Computed properties of Sr2MoCrO6 (P4/mmm)

This crystal was derived from Sr2MoVO6 (P4/mmm) by replacing V by Cr.

The geometry is from LDA (Quantum ESPRESSO, 40 Ry cutoff) under symmetry constraints. Single-point runs followed with PBEsol+U (VASP; U = 4.2 eV on Ti d, U = 4 eV on V d, U = 3.5 eV on Cr d, U = 3.9 eV on Mn d, U = 3.5 eV on Mo d). Values from the machine-learned potential PET-OMat-S follow a separate relaxation.

Computing times, on virtual CPUs of a shared server
Method | k-points | One run
LDA (Quantum ESPRESSO) | 8×8×4 | 2.3 min on 8 CPUs
PBEsol+U (VASP) | 8×8×4 | not given
PET-OMat-S | n/a | under 1 s on 1 CPU
One run is the wall time to compute the 10-atom cell from scratch, at fixed geometry with those k-points, plus any analysis of its bands, orbitals and charges, which differs between methods.

A machine-learned potential finds that this structure, once disturbed, distorts and gains at least 13 meV per atom. LDA often misses the gap of magnetic compounds like this one. Bulk Sr2MoCrO6 was computed with parallel spins. At its relaxed geometry under LDA, one antiparallel start ends about 115 meV per magnetic atom lower, so the moment, gap and stability given are not the ground state's.

Property | Method and value
Formation energy (eV/atom) | LDA gives −2.847
Spin moment per atom (μB) | LDA gives 0.19, PBEsol+U gives 0.37
Volume per atom (Å³) | LDA gives 11.40, PET-OMat-S gives 12.68
Bulk modulus (GPa) | PET-OMat-S gives 152

It has no band gap in LDA, and the states at the Fermi level are mainly Cr d, Mo d and O p.

A sample of this composition has been made, with a cell that fits Fm-3m (quoted by Sanyal et al., 2016).

At 0 K, PET-OMat-S finds it unstable, with imaginary vibration in a supercell of 40 atoms (down to 153i cm⁻¹).

The crystal is tetragonal (P4/mmm). Its primitive cell in extended XYZ format, in Å:
10
Lattice="3.8648 0 0 0 3.8648 0 0 0 7.6314" pbc="T T T"
O 0 0 1.888
O 0 0 5.743
O 0 1.932 0
O 0 1.932 3.816
O 1.932 0 0
O 1.932 0 3.816
Cr 0 0 0
Sr 1.932 1.932 1.741
Sr 1.932 1.932 5.89
Mo 0 0 3.816